Relaxed structures: Na2PdH4

Films of Na2PdH4 were cut with (100) or (101) faces. Each has the bulk's composition, and bare surfaces. The in-plane lattice was held at the bulk's, and all atoms relaxed.

Na2PdH4 (I4/mmm), relaxed in HSE06 (our DFT code):
{"group": "I4/mmm", "cell": {"a": 5.317, "c": 6.542}, "sites": [["H", "8h", 0.2181, 0.2181, 0], ["Na", "4d", 0, 0.5, 0.25], ["Pd", "2a", 0, 0, 0]]}

Na2PdH4 (I4/mmm), relaxed in LDA (SIESTA):
{"group": "I4/mmm", "cell": {"a": 5.142, "c": 6.392}, "sites": [["H", "8h", 0.2255, 0.2255, 0], ["Na", "4d", 0, 0.5, 0.25], ["Pd", "2a", 0, 0, 0]]}

The (100) surface of Na2PdH4 (I4/mmm), 13.1 Å film, relaxed in HSE06 (our DFT code):
35
Lattice="5.3177 0 0 0 6.5381 0 0 0 25.8346" pbc="T T F"
H 1.543 3.269 6.573
H 3.775 3.269 6.573
Na 0 1.801 7.731
Na 0 4.737 7.731
Pd 2.659 3.269 7.757
H 1.476 3.269 8.913
H 3.842 3.269 8.913
H 1.154 0 9.009
H 4.164 0 9.009
Pd 0 0 10.178
Na 2.659 1.647 10.273
Na 2.659 4.891 10.273
H 1.152 0 11.349
H 4.165 0 11.349
H 1.496 3.269 11.765
H 3.822 3.269 11.765
Na 0 1.641 12.917
Pd 2.659 3.269 12.917
Na 0 4.897 12.917
H 1.496 3.269 14.07
H 3.822 3.269 14.07
H 1.152 0 14.486
H 4.165 0 14.486
Na 2.659 1.647 15.562
Na 2.659 4.891 15.562
Pd 0 0 15.656
H 1.154 0 16.825
H 4.164 0 16.825
H 1.476 3.269 16.921
H 3.842 3.269 16.921
Na 0 1.801 18.103
Pd 2.659 3.269 18.077
Na 0 4.737 18.103
H 1.543 3.269 19.262
H 3.775 3.269 19.262

The (100) surface of Na2PdH4 (I4/mmm), 13.1 Å film, relaxed in PBEsol (our DFT code):
35
Lattice="5.2561 0 0 0 6.5305 0 0 0 25.8346" pbc="T T F"
H 1.527 3.265 6.599
H 3.729 3.265 6.599
Na 0 1.79 7.774
Pd 2.628 3.265 7.8
Na 0 4.74 7.774
H 1.16 0 9.036
H 4.097 0 9.036
H 1.444 3.265 8.957
H 3.812 3.265 8.957
Pd 0 0 10.203
Na 2.628 1.645 10.297
Na 2.628 4.886 10.297
H 1.152 0 11.375
H 4.104 0 11.375
H 1.464 3.265 11.762
H 3.792 3.265 11.762
Na 0 1.636 12.917
Pd 2.628 3.265 12.917
Na 0 4.894 12.917
H 1.464 3.265 14.073
H 3.792 3.265 14.073
H 1.152 0 14.459
H 4.104 0 14.459
Na 2.628 1.645 15.537
Na 2.628 4.886 15.537
Pd 0 0 15.632
H 1.16 0 16.799
H 4.097 0 16.799
H 1.444 3.265 16.877
H 3.812 3.265 16.877
Pd 2.628 3.265 18.034
Na 0 1.79 18.061
Na 0 4.74 18.061
H 1.527 3.265 19.236
H 3.729 3.265 19.236

The (100) surface of Na2PdH4 (I4/mmm), 13.1 Å film, relaxed in r2SCAN (our DFT code):
35
Lattice="5.2719 0 0 0 6.514 0 0 0 25.8346" pbc="T T F"
H 1.523 3.257 6.605
H 3.749 3.257 6.605
Na 0 1.786 7.767
Pd 2.636 3.257 7.792
Na 0 4.728 7.767
H 1.452 3.257 8.948
H 3.82 3.257 8.948
H 1.156 0 9.033
H 4.115 0 9.033
Pd 0 0 10.202
Na 2.636 1.64 10.293
Na 2.636 4.874 10.293
H 1.152 0 11.373
H 4.12 0 11.373
H 1.472 3.257 11.764
H 3.8 3.257 11.764
Na 0 1.633 12.917
Pd 2.636 3.257 12.917
Na 0 4.881 12.917
H 1.472 3.257 14.07
H 3.8 3.257 14.07
H 1.152 0 14.461
H 4.12 0 14.461
Na 2.636 1.64 15.541
Na 2.636 4.874 15.541
Pd 0 0 15.633
H 1.156 0 16.801
H 4.115 0 16.801
H 1.452 3.257 16.886
H 3.82 3.257 16.886
Pd 2.636 3.257 18.042
Na 0 1.786 18.068
Na 0 4.728 18.068
H 1.523 3.257 19.23
H 3.749 3.257 19.23

The (100) surface of Na2PdH4 (I4/mmm), 13.1 Å film, relaxed in LDA (SIESTA):
35
Lattice="5.1423 0 0 0 6.3921 0 0 0 25.8346" pbc="T T F"
H 1.48 3.196 6.708
H 3.662 3.196 6.708
Na 0 1.745 7.881
Pd 2.571 3.196 7.915
Na 0 4.647 7.881
H 1.161 0 9.105
H 3.981 0 9.105
H 1.391 3.196 9.072
H 3.751 3.196 9.072
Pd 0 0 10.268
Na 2.571 1.607 10.362
Na 2.571 4.785 10.362
H 1.151 0 11.439
H 3.991 0 11.439
H 1.408 3.196 11.764
H 3.734 3.196 11.764
Na 0 1.599 12.917
Pd 2.571 3.196 12.917
Na 0 4.793 12.917
H 1.408 3.196 14.071
H 3.734 3.196 14.071
H 1.151 0 14.396
H 3.991 0 14.396
Na 2.571 1.607 15.473
Na 2.571 4.785 15.473
Pd 0 0 15.566
H 1.161 0 16.73
H 3.981 0 16.73
H 1.391 3.196 16.763
H 3.751 3.196 16.763
Pd 2.571 3.196 17.92
Na 0 1.745 17.953
Na 0 4.647 17.953
H 1.48 3.196 19.126
H 3.662 3.196 19.126

The (101) surface of Na2PdH4 (I4/mmm), 12.3 Å film, relaxed in HSE06 (our DFT code):
21
Lattice="4.9825 0.0143 0 -2.1576 4.4911 0 0 0 23.2365" pbc="T T F"
Na 4.639 0.23 6.633
H 2.208 0.392 6.593
H 3.434 2.348 6.593
Pd 2.196 1.762 7.493
H 0.958 1.168 8.397
H 2.191 3.134 8.397
Na -0.297 3.325 8.533
Na 1.863 1.97 10.584
H -0.628 2.163 10.719
H 0.604 4.128 10.719
Pd -0.631 3.534 11.618
H 1.523 0.414 12.517
H 3.116 2.954 12.517
Na 4.014 0.622 12.653
Na -0.965 3.744 14.703
H -0.063 1.409 14.84
H 1.529 3.948 14.84
Pd 3.682 0.83 15.743
H 2.443 0.244 16.643
H 3.669 2.2 16.643
Na 1.238 2.362 16.604

The (101) surface of Na2PdH4 (I4/mmm), 12.3 Å film, relaxed in PBEsol (our DFT code):
21
Lattice="4.9472 0 0 -2.1551 4.4531 0 0 0 23.2365" pbc="T T F"
Na 4.572 0.235 6.631
H 2.148 0.395 6.589
H 3.372 2.348 6.589
Pd 2.145 1.757 7.505
H 0.915 1.157 8.417
H 2.149 3.126 8.417
Na -0.328 3.308 8.546
Na 1.838 1.949 10.583
H -0.638 2.131 10.713
H 0.596 4.099 10.713
Pd -0.637 3.501 11.618
H 1.519 0.418 12.523
H 3.078 2.904 12.523
Na 3.99 0.6 12.653
Na -0.946 3.695 14.69
H -0.033 1.392 14.819
H 1.524 3.877 14.819
Pd 3.683 0.793 15.731
H 2.456 0.202 16.648
H 3.68 2.155 16.648
Na 1.257 2.314 16.605

The (101) surface of Na2PdH4 (I4/mmm), 12.3 Å film, relaxed in r2SCAN (our DFT code):
21
Lattice="4.9502 0.0075 0 -2.1497 4.4591 0 0 0 23.2365" pbc="T T F"
Na 4.588 0.235 6.634
H 2.159 0.395 6.598
H 3.386 2.351 6.598
Pd 2.158 1.758 7.51
H 0.928 1.159 8.42
H 2.162 3.126 8.42
Na -0.317 3.31 8.55
Na 1.845 1.955 10.587
H -0.632 2.138 10.716
H 0.601 4.104 10.716
Pd -0.632 3.508 11.618
H 1.517 0.418 12.521
H 3.085 2.919 12.521
Na 3.991 0.609 12.65
Na -0.947 3.705 14.687
H -0.043 1.397 14.816
H 1.524 3.896 14.816
Pd 3.678 0.805 15.727
H 2.45 0.213 16.639
H 3.676 2.169 16.639
Na 1.248 2.329 16.602

The (101) surface of Na2PdH4 (I4/mmm), 12.3 Å film, relaxed in LDA (SIESTA):
21
Lattice="4.8412 -0.0007 0 -2.1095 4.3574 0 0 0 23.2365" pbc="T T F"
Na 4.461 0.238 6.723
H 2.081 0.372 6.679
H 3.304 2.322 6.679
Pd 2.084 1.728 7.599
H 0.859 1.127 8.513
H 2.091 3.092 8.513
Na -0.334 3.244 8.616
Na 1.795 1.909 10.61
H -0.626 2.058 10.714
H 0.607 4.024 10.714
Pd -0.624 3.426 11.618
H 1.488 0.436 12.522
H 2.987 2.827 12.522
Na 3.908 0.585 12.627
Na -0.913 3.607 14.621
H 0.003 1.367 14.724
H 1.502 3.759 14.724
Pd 3.619 0.766 15.637
Na 1.242 2.256 16.513
H 2.4 0.172 16.558
H 3.622 2.122 16.558
